Relaxed structures: V5Mo3

In V5Mo3, every Mo atom was replaced by Nb, Ta or W. Each began in the structure of V5Mo3, and the atoms and the lattice relaxed within its symmetry.

V5Mo3 (P4/mmm), relaxed in OFR2 (VASP):
{"group": "P4/mmm", "cell": {"a": 3.033, "c": 12.066}, "sites": [["Mo", "1b", 0, 0, 0.5], ["Mo", "2h", 0.5, 0.5, 0.1271], ["V", "1a", 0, 0, 0], ["V", "2g", 0, 0, 0.2505], ["V", "2h", 0.5, 0.5, 0.3756]]}

V5Nb3 (P4/mmm), relaxed in PBEsol (VASP):
{"group": "P4/mmm", "cell": {"a": 3.073, "c": 12.449}, "sites": [["Nb", "1b", 0, 0, 0.5], ["Nb", "2h", 0.5, 0.5, 0.1271], ["V", "1a", 0, 0, 0], ["V", "2g", 0, 0, 0.2594], ["V", "2h", 0.5, 0.5, 0.3692]]}

V5Nb3 (P4/mmm), relaxed in OFR2 (VASP):
{"group": "P4/mmm", "cell": {"a": 3.084, "c": 12.499}, "sites": [["Nb", "1b", 0, 0, 0.5], ["Nb", "2h", 0.5, 0.5, 0.1272], ["V", "1a", 0, 0, 0], ["V", "2g", 0, 0, 0.2598], ["V", "2h", 0.5, 0.5, 0.369]]}

V5Ta3 (P4/mmm), relaxed in PBEsol (VASP):
{"group": "P4/mmm", "cell": {"a": 3.083, "c": 12.428}, "sites": [["Ta", "1b", 0, 0, 0.5], ["Ta", "2h", 0.5, 0.5, 0.1274], ["V", "1a", 0, 0, 0], ["V", "2g", 0, 0, 0.26], ["V", "2h", 0.5, 0.5, 0.3689]]}

V5Ta3 (P4/mmm), relaxed in OFR2 (VASP):
{"group": "P4/mmm", "cell": {"a": 3.092, "c": 12.474}, "sites": [["Ta", "1b", 0, 0, 0.5], ["Ta", "2h", 0.5, 0.5, 0.1275], ["V", "1a", 0, 0, 0], ["V", "2g", 0, 0, 0.2603], ["V", "2h", 0.5, 0.5, 0.3687]]}

V5W3 (P4/mmm), relaxed in OFR2 (VASP):
{"group": "P4/mmm", "cell": {"a": 3.045, "c": 12.091}, "sites": [["V", "1a", 0, 0, 0], ["V", "2g", 0, 0, 0.2518], ["V", "2h", 0.5, 0.5, 0.3748], ["W", "1b", 0, 0, 0.5], ["W", "2h", 0.5, 0.5, 0.1272]]}

V5Nb3 (P4/mmm), held on the lattice of V5Mo3, relaxed in r2SCAN (VASP):
{"group": "P4/mmm", "cell": {"a": 3.049, "c": 12.117}, "sites": [["Nb", "1b", 0, 0, 0.5], ["Nb", "2h", 0.5, 0.5, 0.1272], ["V", "1a", 0, 0, 0], ["V", "2g", 0, 0, 0.2593], ["V", "2h", 0.5, 0.5, 0.3694]]}

V5Nb3 (P4/mmm), held on the lattice of V5Mo3, relaxed in PBEsol (VASP):
{"group": "P4/mmm", "cell": {"a": 3.024, "c": 12.032}, "sites": [["Nb", "1b", 0, 0, 0.5], ["Nb", "2h", 0.5, 0.5, 0.1272], ["V", "1a", 0, 0, 0], ["V", "2g", 0, 0, 0.2586], ["V", "2h", 0.5, 0.5, 0.3699]]}

V5Nb3 (P4/mmm), held on the lattice of V5Mo3, relaxed in OFR2 (VASP):
{"group": "P4/mmm", "cell": {"a": 3.033, "c": 12.066}, "sites": [["Nb", "1b", 0, 0, 0.5], ["Nb", "2h", 0.5, 0.5, 0.1272], ["V", "1a", 0, 0, 0], ["V", "2g", 0, 0, 0.259], ["V", "2h", 0.5, 0.5, 0.3696]]}
